Computed properties of Bi2SbAu3F18 (Immm)

This crystal was built from SbAuF6 (Fm-3m) by replacing 66.7% of the Sb by Bi in an ordered pattern.

VASP relaxed the cell in PBEsol, with PBE PAW potentials (F, Sb, Au, Bi_d), a 520 eV cutoff, Gaussian smearing of 0.1 eV. A copy was also relaxed with the machine-learned potential PET-MAD-S 1.6.

Computing times, on virtual CPUs of a shared AMD EPYC server
Method | k-points | One run
PBEsol (VASP) | 6×6×6 | 5.9 min on 16 CPUs
r2SCAN (VASP) | 6×6×6 | 14 min on 16 CPUs
SCAN+rVV10 (VASP) | 6×6×6 | 18 min on 16 CPUs
HSE06 (VASP) | 3×3×3 | 74 min on 16 CPUs
PET-MAD-S 1.6 | n/a | under 1 s on 1 CPU
One run is the wall time to compute the 24-atom cell from scratch, at fixed geometry with those k-points, plus any analysis of its bands, orbitals and charges, which differs between methods.

A machine-learned potential finds that this structure, once disturbed, distorts and gains at least 19 meV per atom. The density of states is a broadened average over interpolated bands, and can be 20% or more from the value at the Fermi level itself.

Orthorhombic, Immm (No. 71), with a = 6.137 Å, b = 8.647 Å, c = 18.599 Å
F 8m (0.257, 0, 0.2446), 8m (0.278, 0, 0.4268), 8m (0.228, 0, 0.0742), 8l (0, 0.239, 0.3386), 4g (0, 0.282, 0)
Bi 4j (1/2, 0, 0.1651)
Sb 2d (0, 1/2, 0)
Au 2a (0, 0, 0), 4i (0, 0, 0.3347)

At 0 K, PET-MAD-S 1.6 finds it unstable, with imaginary vibration at the zone centre (down to 64i cm⁻¹).

Formation energy (eV/atom): PBEsol gives −1.694, PET-MAD-S 1.6 gives −1.832
Volume per atom (Å³): PBEsol gives 20.56, PET-MAD-S 1.6 gives 21.14
Density of states within 0.4 eV of E_F (states/eV per atom): PBEsol gives 0.23

It has no band gap in PBEsol, and the states at the Fermi level are mainly Au d and F p.